Relaxed structures: Mg5SSe3Te

Films of Mg5SSe3Te with (100) faces were cut to different thicknesses. Each has the bulk's composition, and bare surfaces. Indices refer to the conventional cell of the ordered crystal (Imm2). On the tetragonal axes of the simpler crystal in which S and Se aren't told apart, (100) is of the type {100}. The in-plane lattice was held at the bulk's, and all atoms relaxed.

Mg5SSe3Te (Imm2), relaxed in PBE:
{"group": "Imm2", "cell": {"a": 4.279, "b": 4.281, "c": 29.993}, "sites": [["Mg", "2a", 0, 0, 0.0025], ["Mg", "2a", 0, 0, 0.188], ["Mg", "2a", 0, 0, 0.4039], ["Mg", "2a", 0, 0, 0.6006], ["Mg", "2a", 0, 0, 0.8048], ["S", "2b", 0, 0.5, 0.1441], ["Se", "2b", 0, 0.5, 0.3545], ["Se", "2b", 0, 0.5, 0.5517], ["Se", "2b", 0, 0.5, 0.9532], ["Te", "2b", 0, 0.5, 0.7464]]}

The (100) surface of Mg5SSe3Te (Imm2), 4.3 Å film, relaxed in PBE:
20
Lattice="29.9927 0 0 0 4.2809 0 0 0 15.1397" pbc="T T F"
Te 8.197 0 5.707
Se 25.757 0 6.218
Se 1.471 0 6.295
Se 13.586 0 6.3
Mg 2.623 2.14 6.935
Mg 5.787 0 7.01
Mg 8.979 2.14 7.162
Mg 14.536 2.14 7.241
Mg 26.648 2.14 7.238
S 19.885 0 7.482
S 4.889 2.14 7.658
Mg 11.651 0 7.901
Mg 29.532 0 7.899
Mg 23.976 0 7.978
Mg 20.783 2.14 8.129
Mg 17.62 0 8.205
Se 16.467 2.14 8.845
Se 28.582 2.14 8.839
Se 10.761 2.14 8.922
Te 23.193 2.14 9.433

The (100) surface of Mg5SSe3Te (Imm2), 6.4 Å film, relaxed in PBE:
30
Lattice="29.9927 0 0 0 4.2809 0 0 0 17.2794" pbc="T T F"
Te 7.333 0 6.157
Se 1.695 0 6.404
Se 13.491 0 6.399
Se 25.728 0 6.413
S 19.38 0 6.541
Mg 20.467 2.14 6.827
Mg 2.925 2.14 6.898
Mg 8.817 2.14 6.851
Mg 14.736 2.14 6.868
Mg 26.976 2.14 6.88
Mg 0.366 0 8.64
Mg 5.969 0 8.64
Mg 12.18 0 8.64
Mg 18.101 0 8.64
Mg 24.389 0 8.64
S 4.634 2.14 8.64
Se 10.654 2.14 8.64
Se 16.59 2.14 8.64
Te 22.576 2.14 8.64
Se 28.843 2.14 8.64
Mg 2.925 2.14 10.382
Mg 8.817 2.14 10.429
Mg 14.736 2.14 10.411
Mg 26.976 2.14 10.4
Mg 20.467 2.14 10.453
S 19.38 0 10.738
Se 1.695 0 10.875
Se 13.491 0 10.88
Se 25.728 0 10.866
Te 7.333 0 11.122

The (100) surface of Mg5SSe3Te (Imm2), 8.6 Å film, relaxed in PBE:
40
Lattice="29.9927 0 0 0 4.2809 0 0 0 19.4191" pbc="T T F"
Se 25.879 0 6.011
S 19.218 0 6.233
Se 1.897 0 6.501
Te 7.342 0 6.528
Mg 20.287 2.14 6.525
Se 13.324 0 6.552
Mg 27.01 2.14 6.723
Mg 14.552 2.14 7.074
Mg 3.003 2.14 7.249
Mg 8.713 2.14 7.466
Mg 24.29 0 8.012
Te 22.516 2.14 8.166
Mg 18.034 0 8.354
Mg 0.282 0 8.483
Se 16.572 2.14 8.629
Se 28.778 2.14 8.563
Mg 12.116 0 8.805
Mg 5.891 0 8.899
S 4.581 2.14 9.092
Se 10.646 2.14 9.13
S 19.577 0 10.327
Se 25.642 0 10.29
Mg 20.887 2.14 10.52
Mg 27.112 2.14 10.614
Se 1.576 0 10.79
Se 13.781 0 10.856
Mg 15.278 2.14 10.936
Mg 3.037 2.14 11.065
Te 7.52 0 11.253
Mg 9.294 2.14 11.407
Mg 23.709 0 11.953
Mg 17.999 0 12.17
Mg 29.548 0 12.345
Mg 12.014 0 12.696
Mg 5.29 0 12.894
Se 16.893 2.14 12.918
Te 22.339 2.14 12.891
Se 28.32 2.14 12.867
S 4.222 2.14 13.186
Se 10.883 2.14 13.408
